Trigonal Mg2CdP2 from first principles

This crystal was built from Mg2ZnP2 (P3m1) by replacing Zn by Cd.

Method
We optimised the atoms and lattice with plane-wave r2SCAN in VASP, keeping the symmetry. We then ran the hybrid HSE06 (Quantum ESPRESSO) on the result.

Computing times, on virtual CPUs of a shared Intel Xeon server
Method | k-points | One run
r2SCAN (VASP) | 8×8×4 | not given
GLLB-SC (GPAW) | 8×8×4 | 39 s on 2 CPUs
TASK (GPAW) | 8×8×4 | 65 s on 2 CPUs
MN15 (VASP) | 4×4×2 | not given
HSE06 (Quantum ESPRESSO) | 4×4×2 | not given
One run is the wall time to compute the 5-atom cell from scratch, at fixed geometry with those k-points, plus any analysis of its bands, orbitals and charges, which differs between methods.

The HSE06 k-mesh misses a band edge, which was reached by a step of 0.29 eV along the r2SCAN bands. The formation energy's elemental references include orthorhombic P. A mobility here is the drift mobility that phonons alone allow, with no impurities, defects or alloy disorder; a Hall mobility can be 0.6 to 2 times that. It is from the Boltzmann equation at the r2SCAN geometry, with bands fitted to a separate HSE06 run and spin–orbit coupling added. The phonons and couplings are PBEsol's, as the program for them takes no meta-GGA. The phonons are adjusted to match the speeds of sound and zone-centre vibrations of r2SCAN (VASP), and PBEsol's permittivity is lowered by a rule tuned to measured ones. In tests with r2SCAN the mobility was 0.7 to 1.2 times the highest measured one for the purest crystals (Si, Ge, GaAs and InP). Across 33 crystals this ratio was typically 1.3, as it was with PBEsol, and between 0.8 and 5 in four cases out of five. A change of under about 10% can be numerical.

Structure
data_Mg2CdP2
_symmetry_space_group_name_H-M 'P3m1'
_symmetry_Int_Tables_number 156
_cell_length_a 4.157
_cell_length_b 4.157
_cell_length_c 6.653
_cell_angle_alpha 90
_cell_angle_beta 90
_cell_angle_gamma 120
loop_
_atom_site_label
_atom_site_fract_x
_atom_site_fract_y
_atom_site_fract_z
Mg1 0.3333 0.6667 0.0082
Mg2 0.6667 0.3333 0.3633
P1 0.3333 0.6667 0.5902
P2 0 0 0.137
Cd1 0 0 0.7307

Properties
Method | Band gap (eV) | Formation energy (eV/atom) | Volume per atom (Å³) | Electron mobility at 300 K (mean over directions), in cm²/(V s)
r2SCAN | 1.20 | −0.546 | 19.91 | 217
HSE06 | 1.38 | n/a | n/a | n/a

In r2SCAN the gap is indirect; the valence edge is mainly P p; the conduction edge is mainly Mg s and Cd s. MN15 typically makes a semiconductor's gap 1.1 eV too wide. The hybrid MN15 in the program VASP disagrees on the band gap, giving 3.06 eV. TASK in the program GPAW disagrees on the band gap, giving 2.08 eV.

Stability
At 0 K, r2SCAN finds no imaginary vibration at the zone centre.